Relaxed structures: Na2AgCuO4

Biaxial strain was applied to Na2AgCuO4 in the (100) plane. Positive strain is tensile. Indices refer to the conventional cell of the ordered crystal (Amm2). The atoms and the rest of the lattice relaxed, so that the only stress is the imposed one.

Na2AgCuO4 (Amm2), +0.5% biaxial strain in the (100) plane, relaxed in PBE (VASP):
{"group": "Amm2", "cell": {"a": 5.658, "b": 3.756, "c": 11.198}, "sites": [["Ag", "2b", 0.5, 0, 0.0039], ["Cu", "2a", 0, 0, 0.997], ["Na", "2a", 0, 0, 0.7106], ["Na", "2b", 0.5, 0, 0.2869], ["O", "4c", 0.2263, 0, 0.1175], ["O", "4c", 0.2398, 0, 0.8833]]}

Na2AgCuO4 (Amm2), +1% biaxial strain in the (100) plane, relaxed in PBE (VASP):
{"group": "Amm2", "cell": {"a": 5.653, "b": 3.774, "c": 11.254}, "sites": [["Ag", "2b", 0.5, 0, 0.0038], ["Cu", "2a", 0, 0, 0.9971], ["Na", "2a", 0, 0, 0.7105], ["Na", "2b", 0.5, 0, 0.2871], ["O", "4c", 0.2264, 0, 0.1171], ["O", "4c", 0.2396, 0, 0.8836]]}

Na2AgCuO4 (Amm2), +1.5% biaxial strain in the (100) plane, relaxed in PBE (VASP):
{"group": "Amm2", "cell": {"a": 5.647, "b": 3.793, "c": 11.31}, "sites": [["Ag", "2b", 0.5, 0, 0.0037], ["Cu", "2a", 0, 0, 0.9972], ["Na", "2a", 0, 0, 0.7104], ["Na", "2b", 0.5, 0, 0.2873], ["O", "4c", 0.2265, 0, 0.1168], ["O", "4c", 0.2394, 0, 0.884]]}

Na2AgCuO4 (Amm2), +1.5% biaxial strain in the (100) plane, other dimensions held, relaxed in PBE (VASP):
{"group": "Amm2", "cell": {"a": 5.664, "b": 3.793, "c": 11.31}, "sites": [["Ag", "2b", 0.5, 0, 0.0037], ["Cu", "2a", 0, 0, 0.9972], ["Na", "2a", 0, 0, 0.7105], ["Na", "2b", 0.5, 0, 0.2872], ["O", "4c", 0.2264, 0, 0.1166], ["O", "4c", 0.2395, 0, 0.8842]]}
